Relaxed structures: Sc3Ru3Ge2Si

In Sc3Ru3Ge2Si, every Ru atom was replaced by Rh or Os. Each began in the structure of Sc3Ru3Ge2Si, and the atoms and the lattice relaxed within its symmetry.

Sc3Ru3Ge2Si (P-62m), relaxed in LDA (SIESTA):
{"group": "P-62m", "cell": {"a": 6.867, "c": 3.338}, "sites": [["Ge", "2d", "1/3", "2/3", 0.5], ["Ru", "3g", 0, 0.2483, 0.5], ["Sc", "3f", 0, 0.602, 0], ["Si", "1a", 0, 0, 0]]}

Sc3Rh3Ge2Si (P-62m), relaxed in PBEsol (our DFT code):
{"group": "P-62m", "cell": {"a": 6.644, "c": 3.706}, "sites": [["Ge", "2d", "1/3", "2/3", 0.5], ["Rh", "3g", 0, 0.24, 0.5], ["Sc", "3f", 0, 0.5859, 0], ["Si", "1a", 0, 0, 0]]}

Sc3Os3Ge2Si (P-62m), relaxed in PBEsol (our DFT code):
{"group": "P-62m", "cell": {"a": 6.929, "c": 3.333}, "sites": [["Ge", "2d", "1/3", "2/3", 0.5], ["Os", "3g", 0, 0.2504, 0.5], ["Sc", "3f", 0, 0.601, 0], ["Si", "1a", 0, 0, 0]]}

Sc3Os3Ge2Si (P-62m), relaxed in LDA (SIESTA):
{"group": "P-62m", "cell": {"a": 6.895, "c": 3.307}, "sites": [["Ge", "2d", "1/3", "2/3", 0.5], ["Os", "3g", 0, 0.2506, 0.5], ["Sc", "3f", 0, 0.6009, 0], ["Si", "1a", 0, 0, 0]]}
